Crystal record: ScPtCuTl (F-43m)

ScPtCuTl was built from ScPtCuIn (F-43m) by replacing In by Tl.

How was it computed?
Our DFT code relaxed the cell in r2SCAN, with our DFT code's soft PAW datasets, plane waves to 500 eV, Gaussian smearing of 0.1 eV. A copy was also relaxed with the hybrid HSE06 (our DFT code), the machine-learned potential PET-OMat-S and LDA (our DFT code).

Computing times, on virtual CPUs of a shared Intel Xeon server
Method | k-points | One run
r2SCAN (our DFT code) | 9×9×9 | 97 s on 1 CPU
r2SCAN (VASP) | 9×9×9 | not given
LDA (our DFT code) | 9×9×9 | 46 s on 1 CPU
r2SCAN+SOC (our DFT code) | 9×9×9 | 2 min on 1 CPU
HSE06 (our DFT code) | 7×7×7 | 2.3 min on 2 CPUs
PET-OMat-S | n/a | under 1 s on 1 CPU
One run is the wall time to compute the 4-atom cell from scratch, at fixed geometry with those k-points, plus any analysis of its bands, orbitals and charges, which differs between methods.

A machine-learned potential finds that this structure, once disturbed, distorts and gains at least 28 meV per atom. The Fermi velocity is from interpolated bands, which at times puts it 10 to 20% too low. HSE06 tends to make a metal's bands too wide and its moments too large, so a GGA is often nearer to measurement. The density of states is a broadened average over interpolated bands, and can be 20% or more from the value at the Fermi level itself.

Where are the atoms?
The crystal is cubic (F-43m). Its primitive cell in POSCAR format:
ScPtCuTl
1.0
0 3.2668 3.2668
3.2668 0 3.2668
3.2668 3.2668 0
Sc Cu Tl Pt
1 1 1 1
Direct
0 0 0
0.25 0.25 0.25
0.5 0.5 0.5
0.75 0.75 0.75

What is known of its stability?
At 0 K, PET-OMat-S finds almost no stiffness against one strain.

What does the calculation predict?
Property | r2SCAN | HSE06 | PET-OMat-S | LDA
Formation energy (eV/atom) | −0.472 | −0.571 | −0.407 | −0.469
Volume per atom (Å³) | 17.43 | 17.51 | 17.85 | 16.55
Density of states at E_F (states/eV per atom) | 0.48 | 0.39 | n/a | 0.50
Mean Fermi velocity (10⁵ m/s) | 6.1 | 7.3 | n/a | 5.7

It has no band gap in r2SCAN. It has none in HSE06 either.